Relaxed structures: ScGaAlN3

One point defect at a time was put into ScGaAlN3: Ga-on-Al antisite; Ga-on-Sc antisite; Ga vacancy. The perfect cell has 24 atoms. Its lattice was held, and the atoms relaxed.

A neutral Ga-on-Al antisite in ScGaAlN3 (P3m1), 24-atom cell, relaxed in PBE (VASP):
{"group": "P3m1", "cell": {"a": 6.101, "c": 7.392}, "sites": [["Al", "3d", 0.0004, 0.5002, 0.6706], ["Ga", "1a", 0, 0, 0.6684], ["Ga", "1c", "2/3", "1/3", 0.9978], ["Ga", "3d", 0.1666, 0.3333, 0.9957], ["N", "1a", 0, 0, 0.1576], ["N", "1b", "1/3", "2/3", 0.8245], ["N", "1c", "2/3", "1/3", 0.5159], ["N", "3d", 0.17, 0.3399, 0.5137], ["N", "3d", 0.3392, 0.1696, 0.8269], ["N", "3d", 0.5003, 0.0005, 0.1576], ["Sc", "1b", "1/3", "2/3", 0.3332], ["Sc", "3d", 0.3336, 0.1668, 0.3363]]}

A neutral Ga-on-Sc antisite in ScGaAlN3 (P3m1), 24-atom cell, relaxed in PBE (VASP):
{"group": "P3m1", "cell": {"a": 6.101, "c": 7.392}, "sites": [["Al", "1c", "2/3", "1/3", 0.6749], ["Al", "3d", 0.1648, 0.3297, 0.6687], ["Ga", "1a", 0, 0, 0.3389], ["Ga", "1b", "1/3", "2/3", 0.9891], ["Ga", "3d", 0.3302, 0.1651, 0.9977], ["N", "1a", 0, 0, 0.8236], ["N", "1b", "1/3", "2/3", 0.5143], ["N", "1c", "2/3", "1/3", 0.1588], ["N", "3d", 0.0004, 0.5002, 0.8239], ["N", "3d", 0.163, 0.3261, 0.1582], ["N", "3d", 0.3277, 0.1638, 0.516], ["Sc", "3d", 0.0002, 0.5001, 0.3357]]}

A neutral Ga vacancy in ScGaAlN3 (P3m1), 24-atom cell, spin-polarized, relaxed in PBE (VASP):
{"group": "P3m1", "cell": {"a": 6.101, "c": 7.392}, "sites": [["Al", "1b", "1/3", "2/3", 0.663], ["Al", "3d", 0.3202, 0.1601, 0.6796], ["Ga", "3d", 0.5007, 0.0014, 0.9956], ["N", "1a", 0, 0, 0.5156], ["N", "1b", "1/3", "2/3", 0.155], ["N", "1c", "2/3", "1/3", 0.8239], ["N", "3d", 0.0035, 0.5018, 0.5172], ["N", "3d", 0.1734, 0.3468, 0.8159], ["N", "3d", 0.3493, 0.1747, 0.1655], ["Sc", "1c", "2/3", "1/3", 0.3523], ["Sc", "3d", 0.1639, 0.3279, 0.3243]]}
